Computed properties of Mg2Sc2Pd3Pt9 (Cm)

Mg2Sc2Pd3Pt9 was built from MgScPd6 (P4/mmm) by replacing 75% of the Pd by Pt in an ordered pattern, then rearranging the Pt and Pd atoms into a pattern of space group Cm.

We optimised the atoms and lattice with plane-wave r2SCAN in our DFT code, keeping the symmetry. We then ran the hybrid HSE06 (our DFT code) on the result. For comparison we relaxed it with the machine-learned potential PET-OMAD-S.

Computing times, on virtual CPUs of a shared AMD EPYC server
Method | k-points | One run
r2SCAN (our DFT code) | 6×6×6 | 3.2 min on 2 CPUs
r2SCAN (VASP) | 6×6×6 | not given
r2SCAN+SOC (our DFT code) | 6×6×6 | 3.6 min on 8 CPUs
HSE06 (our DFT code) | 6×6×6 | 2.7 min on 16 CPUs
HISS (our DFT code) | 6×6×6 | 3.6 min on 16 CPUs
PET-OMAD-S | n/a | under 1 s on 1 CPU
One run is the wall time to compute the 16-atom cell from scratch, at fixed geometry with those k-points, plus any analysis of its bands, orbitals and charges, which differs between methods.

HSE06 tends to make a metal's bands too wide and its moments too large, so a GGA is often nearer to measurement. The density of states is a broadened average over interpolated bands, and can be 20% or more from the value at the Fermi level itself. The k-mesh alone can make changes of about 3% in the density of states, so its trend here is hardly resolved.

The crystal is monoclinic (Cm). Its primitive cell in POSCAR format:
Mg2Sc2Pd3Pt9
1.0
-3.9448 3.9578 0.0031
-3.9448 -3.9578 -0.0031
3.9448 0.0061 7.9138
Mg Sc Pt Pd
2 2 9 3
Direct
0.2501 0.2507 0.5
0.7493 0.7499 0.5
0.0009 0.0004 0.0003
0.4998 0.4994 0.0003
0.9999 0.498 0.9979
0.2489 0.753 0.5019
0.3763 0.8764 0.2516
0.8753 0.3753 0.2516
0.6239 0.1237 0.7481
0.1245 0.6243 0.7481
0.8744 0.8753 0.2497
0.3778 0.377 0.2548
0.1242 0.1238 0.748
0.4999 0.0011 0.001
0.7511 0.248 0.4991
0.6237 0.6237 0.7474

At 0 K, PET-OMAD-S finds no imaginary vibration in a supercell of 64 atoms.

Property | r2SCAN | HSE06 | PET-OMAD-S
Formation energy (eV/atom) | −0.833 | n/a | −0.787
Volume per atom (Å³) | 15.44 | n/a | 15.14
Bulk modulus (GPa) | n/a | n/a | 198
Density of states within 0.4 eV of E_F (states/eV per atom) | 0.74 | 0.62 | n/a

It has no band gap in r2SCAN. It has none in HSE06 or HISS either.